Ti6Zn2AlIn3 (I4mm)

This crystal was modelled from Ti3ZnAl2 (P4/mmm) by replacing 75% of the Al by In in an ordered pattern.

Method
The geometry is from r2SCAN (500 eV cutoff) under symmetry constraints. Values from the hybrid HSE12s and PBEsol follow a separate relaxation.

Computing times, on virtual CPUs of a shared AMD EPYC server
Method | k-points | One run
r2SCAN | 8×8×8 | 2.7 min on 1 CPU
PBEsol | 8×8×8 | 92 s on 1 CPU
r2SCAN+SOC | 8×8×8 | 2.6 min on 8 CPUs
HSE12s | 8×8×8 | 70 s on 16 CPUs
One run is the wall time to compute the 12-atom cell from scratch, at fixed geometry with those k-points, plus any analysis of its bands, orbitals and charges, which differs between methods.

HSE12s tends to make a metal's bands too wide and its moments too large, so a GGA is often nearer to measurement. HSE12s is a refit of the screened hybrid HSE06, with more exact exchange of half the range. The density of states is a broadened average over interpolated bands, and can be 20% or more from the value at the Fermi level itself. The k-mesh alone can make changes of about 3% in the density of states, so its trend here is hardly resolved.

Structure
data_Ti6Zn2AlIn3
_symmetry_space_group_name_H-M 'I4mm'
_symmetry_Int_Tables_number 107
_cell_length_a 4.115
_cell_length_b 4.115
_cell_length_c 24.389
_cell_angle_alpha 90
_cell_angle_beta 90
_cell_angle_gamma 90
loop_
_atom_site_label
_atom_site_fract_x
_atom_site_fract_y
_atom_site_fract_z
In1 0 0 0.0862
In2 0 0 0.5862
In3 0 0 0.4119
Al1 0 0 0.9118
Ti1 0 0.5 0.4956
Ti2 0 0.5 0.1775
Ti3 0 0.5 0.3273
Zn1 0 0 0.2516
Zn2 0 0 0.7514

Stability
At 0 K, r2SCAN finds no imaginary vibration at the zone centre. Its r2SCAN energy of mixing from Ti3ZnAl2 and Ti3ZnIn2 in the P4/mmm structure is +7 meV/atom.

Properties
Formation energy (eV/atom): r2SCAN gives −0.266, PBEsol gives −0.243
Volume per atom (Å³): r2SCAN gives 17.21, HSE12s gives 17.31, PBEsol gives 16.79
Bulk modulus (GPa): PBEsol gives 115
Density of states within 0.4 eV of E_F (states/eV per atom): r2SCAN gives 0.83, HSE12s gives 0.63, PBEsol gives 0.91

It has no band gap in r2SCAN, and the states at the Fermi level are mainly Ti d. It has none in HSE12s either.